TaCr5N6 (P-6m2)

This crystal was modelled from NbW5N6 (P-6m2; itself made from WN by substitution) by replacing Nb by Ta, then replacing W by Cr.

Method
Structure relaxed by PBE in the program GPAW. Relaxed separately: the machine-learned potential PET-OMat-S.

Computing times, on virtual CPUs of a shared server
Method | k-points | One run
PBE (GPAW) | 12×12×2 | 2 min on 8 CPUs
LAK (VASP) | 12×12×2 | not given
PET-OMat-S | n/a | under 1 s on 1 CPU
One run is the wall time to compute the 12-atom cell from scratch, at fixed geometry with those k-points, plus any analysis of its bands, orbitals and charges, which differs between methods.

The density of states is a broadened average over interpolated bands, and can be 20% or more from the value at the Fermi level itself. The properties listed below are for a state with no moment on Cr.

Structure
The crystal is hexagonal, P-6m2 (No. 187), with a = 2.746 Å, c = 15.857 Å. Its sites are N 2i (2/3, 1/3, 0.2434), 2i (2/3, 1/3, 0.0813), 2i (2/3, 1/3, 0.4053); Ta 1b (0, 0, 1/2); Cr 2g (0, 0, 0.1628), 1a (0, 0, 0), 2g (0, 0, 0.3247).

Stability
At 0 K, PET-OMat-S finds no imaginary vibration at the zone centre.

Properties
Method | Formation energy (eV/atom) | Volume per atom (Å³) | Bulk modulus (GPa) | Density of states within 0.4 eV of E_F (states/eV per atom)
PBE | −0.508 | 8.63 | n/a | 0.68
PET-OMat-S | −0.616 | 8.61 | 349 | n/a

It has no band gap in PBE, and the states at the Fermi level are mainly Cr d.